Relaxed structures: Zr2WSi2

One point defect at a time was put into Zr2WSi2: Si vacancy; Zr vacancy; W vacancy. The perfect cell has 30 atoms. Its lattice was held, and the atoms relaxed.

A neutral Si vacancy in Zr2WSi2 (P4/mbm), 30-atom cell, relaxed in r2SCAN:
{"group": "Amm2", "cell": {"a": 11.385, "b": 9.473, "c": 9.473}, "sites": [["Si", "2a", 0, 0, 0.119], ["Si", "4c", 0.3302, 0, 0.8723], ["Si", "4c", 0.333, 0, 0.1287], ["Si", "4d", 0, 0.1288, 0.5004], ["Si", "8f", 0.3312, 0.1275, 0.501], ["W", "4d", 0, 0.2485, 0.2488], ["W", "8f", 0.3301, 0.2494, 0.2496], ["Zr", "2b", 0.5, 0, 0.3269], ["Zr", "2b", 0.5, 0, 0.675], ["Zr", "4c", 0.1608, 0, 0.6778], ["Zr", "4c", 0.1627, 0, 0.3244], ["Zr", "4e", 0.5, 0.175, 0.0001], ["Zr", "8f", 0.1642, 0.1749, 0.9999]]}

A neutral Si vacancy in Zr2WSi2 (P4/mbm), 30-atom cell, relaxed in PBEsol:
{"group": "Amm2", "cell": {"a": 11.258, "b": 9.428, "c": 9.428}, "sites": [["Si", "2a", 0, 0, 0.1187], ["Si", "4c", 0.3306, 0, 0.8719], ["Si", "4c", 0.3328, 0, 0.1288], ["Si", "4d", 0, 0.1289, 0.5008], ["Si", "8f", 0.331, 0.1278, 0.5013], ["W", "4d", 0, 0.2482, 0.2491], ["W", "8f", 0.33, 0.2494, 0.2498], ["Zr", "2b", 0.5, 0, 0.327], ["Zr", "2b", 0.5, 0, 0.6747], ["Zr", "4c", 0.1607, 0, 0.6784], ["Zr", "4c", 0.1628, 0, 0.3245], ["Zr", "4e", 0.5, 0.1748, 0], ["Zr", "8f", 0.1641, 0.1743, 0.9991]]}

A neutral Zr vacancy in Zr2WSi2 (P4/mbm), 30-atom cell, relaxed in r2SCAN:
{"group": "Amm2", "cell": {"a": 11.385, "b": 9.473, "c": 9.473}, "sites": [["Si", "2b", 0.5, 0, 0.129], ["Si", "2b", 0.5, 0, 0.8744], ["Si", "4c", 0.1543, 0, 0.8565], ["Si", "4c", 0.1666, 0, 0.1239], ["Si", "4e", 0.5, 0.1279, 0.5001], ["Si", "8f", 0.1627, 0.1253, 0.5082], ["W", "4e", 0.5, 0.2499, 0.7499], ["W", "8f", 0.1686, 0.2471, 0.2517], ["Zr", "2a", 0, 0, 0.3234], ["Zr", "4c", 0.331, 0, 0.3271], ["Zr", "4c", 0.3346, 0, 0.6764], ["Zr", "4d", 0, 0.1758, 0.9986], ["Zr", "8f", 0.3315, 0.175, 0.9986]]}

A neutral Zr vacancy in Zr2WSi2 (P4/mbm), 30-atom cell, relaxed in PBEsol:
{"group": "Amm2", "cell": {"a": 11.258, "b": 9.428, "c": 9.428}, "sites": [["Si", "2b", 0.5, 0, 0.1294], ["Si", "2b", 0.5, 0, 0.8741], ["Si", "4c", 0.1515, 0, 0.8543], ["Si", "4c", 0.1669, 0, 0.1235], ["Si", "4e", 0.5, 0.1283, 0.5001], ["Si", "8f", 0.1618, 0.1253, 0.5087], ["W", "4e", 0.5, 0.2499, 0.7498], ["W", "8f", 0.1683, 0.2467, 0.252], ["Zr", "2a", 0, 0, 0.323], ["Zr", "4c", 0.3306, 0, 0.3274], ["Zr", "4c", 0.3343, 0, 0.6764], ["Zr", "4d", 0, 0.1753, 0.9999], ["Zr", "8f", 0.3311, 0.1749, 0.9982]]}

A neutral W vacancy in Zr2WSi2 (P4/mbm), 30-atom cell, relaxed in r2SCAN:
{"group": "P4/m", "cell": {"a": 6.698, "c": 11.385}, "sites": [["Si", "4j", 0.1291, 0.3794, 0], ["Si", "8l", 0.1278, 0.3724, 0.3331], ["W", "1c", 0.5, 0.5, 0], ["W", "2g", 0, 0, 0.3407], ["W", "2h", 0.5, 0.5, 0.3264], ["Zr", "4k", 0.1754, 0.6741, 0.5], ["Zr", "8l", 0.1741, 0.6781, 0.1662]]}

A neutral W vacancy in Zr2WSi2 (P4/mbm), 30-atom cell, relaxed in PBEsol:
{"group": "P4/m", "cell": {"a": 6.667, "c": 11.258}, "sites": [["Si", "4j", 0.1287, 0.3777, 0], ["Si", "8l", 0.1281, 0.3721, 0.3331], ["W", "1c", 0.5, 0.5, 0], ["W", "2g", 0, 0, 0.3407], ["W", "2h", 0.5, 0.5, 0.3271], ["Zr", "4k", 0.1753, 0.6741, 0.5], ["Zr", "8l", 0.174, 0.6775, 0.1663]]}
